Relaxed structures: HfZrTi2O8

One point defect at a time was put into HfZrTi2O8: O vacancy (site 1 of 2); Ti vacancy (site 2 of 2); Hf-on-Ti antisite (site 2 of 2). The perfect cell has 36 atoms. Its lattice was held, and the atoms relaxed.

A neutral O vacancy (site 1 of 2) in HfZrTi2O8 (I-4m2), 36-atom cell, relaxed in PBEsol (VASP):
35
Lattice="0 6.7636 0 6.7636 0 0 3.3818 3.3818 -9.5108" pbc="T T T"
Ti 6.764 6.723 -9.501
O 5.466 3.335 -9.179
O 8.061 3.335 -9.179
O 5.436 6.675 -8.296
O 8.091 6.675 -8.296
Ti 6.764 3.356 -7.931
Hf 3.382 6.782 -7.919
O 3.382 4.719 -7.589
O 3.382 8.841 -7.565
O 6.764 4.654 -6.677
O 6.764 8.815 -6.696
Ti 3.382 3.41 -6.363
Zr 6.764 6.737 -6.333
O 4.681 6.827 -5.96
O 8.846 6.827 -5.96
O 2.064 3.366 -5.141
O 4.699 3.366 -5.141
Hf 6.764 3.393 -4.754
Ti 3.382 6.911 -4.708
O 6.764 5.467 -4.415
O 6.764 8.102 -4.359
O 3.382 5.55 -3.541
O 3.382 1.364 -3.314
Zr 3.382 3.459 -3.227
Ti 6.764 6.765 -3.166
O 1.296 3.43 -2.851
O 5.468 3.43 -2.851
O 1.325 6.745 -1.947
O 5.438 6.745 -1.947
Ti 6.764 3.372 -1.6
Hf 3.382 6.72 -1.559
O 3.382 4.613 -1.268
O 6.764 2.032 -0.411
O 6.764 4.648 -0.324
Zr 6.764 6.748 -0.011

A neutral Ti vacancy (site 2 of 2) in HfZrTi2O8 (I-4m2), 36-atom cell, spin-polarized, relaxed in PBEsol (VASP):
{"group": "I-4m2", "cell": {"a": 6.764, "c": 19.022}, "sites": [["Hf", "2c", 0, 0.5, 0.25], ["Hf", "4f", 0, 0.5, 0.5737], ["O", "8i", 0, 0.1938, 0.2289], ["O", "8i", 0, 0.1943, 0.5801], ["O", "8i", 0, 0.1951, 0.9001], ["O", "8i", 0, 0.3087, 0.6843], ["O", "8i", 0, 0.3106, 0.0193], ["O", "8i", 0, 0.3114, 0.3478], ["Ti", "2d", 0, 0.5, 0.75], ["Ti", "4e", 0, 0, 0.1644], ["Ti", "4f", 0, 0.5, 0.087], ["Zr", "2a", 0, 0, 0], ["Zr", "4e", 0, 0, 0.3316]]}

A neutral Hf-on-Ti antisite (site 2 of 2) in HfZrTi2O8 (I-4m2), 36-atom cell, relaxed in PBEsol (VASP):
{"group": "I-4m2", "cell": {"a": 6.764, "c": 19.022}, "sites": [["Hf", "2a", 0, 0, 0], ["Hf", "2c", 0, 0.5, 0.25], ["Hf", "4e", 0, 0, 0.3371], ["O", "8i", 0, 0.1931, 0.1016], ["O", "8i", 0, 0.1932, 0.7687], ["O", "8i", 0, 0.1936, 0.4367], ["O", "8i", 0, 0.2983, 0.3193], ["O", "8i", 0, 0.3044, 0.9806], ["O", "8i", 0, 0.3055, 0.6472], ["Ti", "2b", 0, 0, 0.5], ["Ti", "4e", 0, 0, 0.1665], ["Ti", "4f", 0, 0.5, 0.5835], ["Zr", "2d", 0, 0.5, 0.75], ["Zr", "4f", 0, 0.5, 0.0811]]}
